Relaxed structures: ZrTa2Rh9

In ZrTa2Rh9, every Zr atom was replaced by Ti, Cr or Nb. Each began in the structure of ZrTa2Rh9, and the atoms and the lattice relaxed within its symmetry.

ZrTa2Rh9 (P-3m1), relaxed in BEEF-vdW (VASP):
{"group": "P-3m1", "cell": {"a": 5.555, "c": 6.806}, "sites": [["Rh", "3e", 0, 0.5, 0], ["Rh", "6i", 0.1686, 0.3372, 0.6622], ["Ta", "2d", "1/3", "2/3", 0.3306], ["Zr", "1a", 0, 0, 0]]}

ZrTa2Rh9 (P-3m1), relaxed in r2SCAN+rVV10 (our DFT code):
{"group": "P-3m1", "cell": {"a": 5.477, "c": 6.708}, "sites": [["Rh", "3e", 0, 0.5, 0], ["Rh", "6i", 0.1686, 0.3373, 0.3379], ["Ta", "2d", "1/3", "2/3", 0.6693], ["Zr", "1a", 0, 0, 0]]}

Ta2TiRh9 (P-3m1), relaxed in PBEsol (our DFT code):
{"group": "P-3m1", "cell": {"a": 5.419, "c": 6.634}, "sites": [["Rh", "3e", 0, 0.5, 0], ["Rh", "6i", 0.1663, 0.3325, 0.3323], ["Ta", "2d", "1/3", "2/3", 0.6655], ["Ti", "1a", 0, 0, 0]]}

Ta2TiRh9 (P-3m1), relaxed in BEEF-vdW (VASP):
{"group": "P-3m1", "cell": {"a": 5.507, "c": 6.744}, "sites": [["Rh", "3e", 0, 0.5, 0], ["Rh", "6i", 0.1663, 0.3326, 0.6675], ["Ta", "2d", "1/3", "2/3", 0.3346], ["Ti", "1a", 0, 0, 0]]}

Ta2TiRh9 (P-3m1), relaxed in r2SCAN+rVV10 (our DFT code):
{"group": "P-3m1", "cell": {"a": 5.429, "c": 6.647}, "sites": [["Rh", "3e", 0, 0.5, 0], ["Rh", "6i", 0.1663, 0.3326, 0.6676], ["Ta", "2d", "1/3", "2/3", 0.3346], ["Ti", "1a", 0, 0, 0]]}

Ta2CrRh9 (P-3m1), spin-polarized, relaxed in PBEsol (our DFT code):
{"group": "P-3m1", "cell": {"a": 5.395, "c": 6.607}, "sites": [["Cr", "1a", 0, 0, 0], ["Rh", "3e", 0, 0.5, 0], ["Rh", "6i", 0.1646, 0.3293, 0.3288], ["Ta", "2d", "1/3", "2/3", 0.6621]]}

Ta2CrRh9 (P-3m1), spin-polarized, relaxed in BEEF-vdW (VASP):
{"group": "P-3m1", "cell": {"a": 5.489, "c": 6.725}, "sites": [["Cr", "1a", 0, 0, 0], ["Rh", "3e", 0, 0.5, 0], ["Rh", "6i", 0.1654, 0.3309, 0.3307], ["Ta", "2d", "1/3", "2/3", 0.662]]}

Ta2CrRh9 (P-3m1), spin-polarized, relaxed in r2SCAN+rVV10 (our DFT code):
{"group": "P-3m1", "cell": {"a": 5.416, "c": 6.636}, "sites": [["Cr", "1a", 0, 0, 0], ["Rh", "3e", 0, 0.5, 0], ["Rh", "6i", 0.1659, 0.3319, 0.3318], ["Ta", "2d", "1/3", "2/3", 0.6622]]}

Ta2NbRh9 (P-3m1), relaxed in PBEsol (our DFT code):
{"group": "P-3m1", "cell": {"a": 5.437, "c": 6.664}, "sites": [["Nb", "1a", 0, 0, 0], ["Rh", "3e", 0, 0.5, 0], ["Rh", "6i", 0.1667, 0.3334, 0.3334], ["Ta", "2d", "1/3", "2/3", 0.6673]]}

Ta2NbRh9 (P-3m1), relaxed in BEEF-vdW (VASP):
{"group": "P-3m1", "cell": {"a": 5.524, "c": 6.771}, "sites": [["Nb", "1a", 0, 0, 0], ["Rh", "3e", 0, 0.5, 0], ["Rh", "6i", 0.1667, 0.3334, 0.3334], ["Ta", "2d", "1/3", "2/3", 0.6674]]}

Ta2NbRh9 (P-3m1), relaxed in r2SCAN+rVV10 (our DFT code):
{"group": "P-3m1", "cell": {"a": 5.448, "c": 6.677}, "sites": [["Nb", "1a", 0, 0, 0], ["Rh", "3e", 0, 0.5, 0], ["Rh", "6i", 0.1668, 0.3335, 0.3336], ["Ta", "2d", "1/3", "2/3", 0.6673]]}

Ta2NbRh9 (P-3m1), relaxed in HSE06 (our DFT code):
{"group": "P-3m1", "cell": {"a": 5.439, "c": 6.668}, "sites": [["Nb", "1a", 0, 0, 0], ["Rh", "3e", 0, 0.5, 0], ["Rh", "6i", 0.1667, 0.3333, 0.3333], ["Ta", "2d", "1/3", "2/3", 0.6673]]}
